Monoclinic Bi2Mn2Fe2O9 from first principles

The starting structure is that of Bi2Fe2Ga2O9 (Pbam), with Fe replaced by Mn, and Ga replaced by Fe.

Method
VASP relaxed the atoms and the lattice in PBE+U, with PBE PAW potentials (O, Mn_pv, Fe_pv, Bi), a 520 eV cutoff, Gaussian smearing of 0.05 eV, U = 3.9 eV on Mn d, U = 5.3 eV on Fe d and 3×3×4 k-points along the computed cell's own vectors. r2SCAN was run once at that geometry, with no U, from the same starting spins. The spins are collinear and spin–orbit coupling is left out, so no moment has an orbital part. An atom's moment is the part within a sphere round it, so the atoms' moments needn't add up to the cell's. In a test, such moments on V to Ni lay typically 0.2 to 0.4 μB from measured ordered moments. In a test, a search of spin orders like the one below ended with antiparallel spins for three in four known antiferromagnets, and with parallel ones for seven in eight ferromagnets.

Computing times, on virtual CPUs of a shared Intel Xeon server
Method | k-points | Work | Runs | Total CPU time
PBE+U (VASP) | 3×3×4 | 1 cell of 30 atoms, relaxed | 7 | 5.8 h
r2SCAN (VASP) | 3×3×4 | 1 cell of 30 atoms, fixed geometry | 1 | 1.8 h
A total includes any relaxation, mostly from another method's geometry, and further runs for band edges, spin states, other properties or references, whose cells and meshes can differ.

The relaxed crystal lies within 0.1 Å of the higher symmetry Pbam. In a test of crystals so near a higher symmetry, about one in twenty had stopped over 1 meV per atom short of its minimum. The PBE+U formation energy is against the pure elements, each relaxed by the same method but with no U on Mn or Fe. It includes the fitted corrections of Wang et al. (2021) that the Materials Project uses: −0.687 eV for each O, −1.668 eV for each Mn and −2.256 eV for each Fe. In a test on known compounds, such values lay typically 0.05 eV per atom from measured enthalpies, and over 0.18 in one case of ten. It doesn't show whether the crystal is stable against other compounds.

Results
Property | Method and value
Net spin moment of the 30-atom cell | PBE+U gives 0.00 μB, r2SCAN gives 0.00 μB
Formation energy | PBE+U gives −1.776 eV/atom
Volume | PBE+U gives 14.46 Å³ per atom

In PBE+U the state given has antiparallel spins that cancel, and a gap at the computed k-points. Its spins started with sizes of 5 μB on Mn and 5 μB on Fe. The crystal was first relaxed from a start with parallel spins, and two other patterns of signs were then tried at that geometry. The lower lay 88 meV per atom of Fe or Mn below the first state, so it was relaxed in its turn and is the one given. The first had parallel spins, with a net moment of 36.00 μB for this cell. An order that wasn't tried may lie lower. The relaxation kept the symmetry of the atoms and their starting spins. Any distortions of under 0.02 Å were then averaged out. The crystal started in the space group Pbam and ended in P21/c. That change may belong to this one state at 0 K, and need not be seen in a sample.

Structure
The crystal is monoclinic (P21/c). Its 30-atom cell in fractional coordinates:
a, b, c = 8.158, 8.885, 5.984 Å; α, β, γ = 90°, 89.71°, 90°
O 0.6296 0.7194 0.2427
O 0.3704 0.2806 0.7573
O 0.1296 0.7806 0.2427
O 0.3548 0.561 0.0001
O 0.6452 0.439 0.9999
O 0.1286 0.7785 0.7597
O 0.3714 0.2785 0.2403
O 0 0.5 0.5
O 0.8704 0.2194 0.7573
O 0.8548 0.939 0.0001
O 0.3678 0.5792 0.4991
O 0.8678 0.9208 0.4991
O 0.1452 0.061 0.9999
O 0.1322 0.0792 0.5009
O 0.5 0 0.5
O 0.6322 0.4208 0.5009
O 0.6286 0.7215 0.7597
O 0.8714 0.2215 0.2403
Mn 0.4975 0.4989 0.7444
Mn 0.0025 0.9989 0.2556
Mn 0.9975 0.0011 0.7444
Mn 0.5025 0.5011 0.2556
Fe 0.6479 0.8448 0.4996
Fe 0.8521 0.3448 0.5004
Fe 0.1479 0.6552 0.4996
Fe 0.3521 0.1552 0.5004
Bi 0.6812 0.1885 0.0024
Bi 0.3188 0.8115 0.9976
Bi 0.1812 0.3115 0.0024
Bi 0.8188 0.6885 0.9976

Spin moments in μB, in the same order of atoms:
PBE+U: 0.08 −0.08 −0.08 0.00 0.00 −0.13 −0.13 0.00 0.08 0.00 −0.08 0.08 0.00 −0.08 0.00 0.08 0.13 0.13 3.84 3.84 −3.84 −3.84 4.19 4.19 −4.19 −4.19 0.03 −0.03 −0.03 0.03
r2SCAN: 0.10 −0.10 −0.10 0.00 0.00 −0.17 −0.17 0.00 0.10 0.00 −0.10 0.10 0.00 −0.10 0.00 0.10 0.17 0.17 3.70 3.70 −3.70 −3.70 3.94 3.94 −3.94 −3.94 0.03 −0.03 −0.03 0.03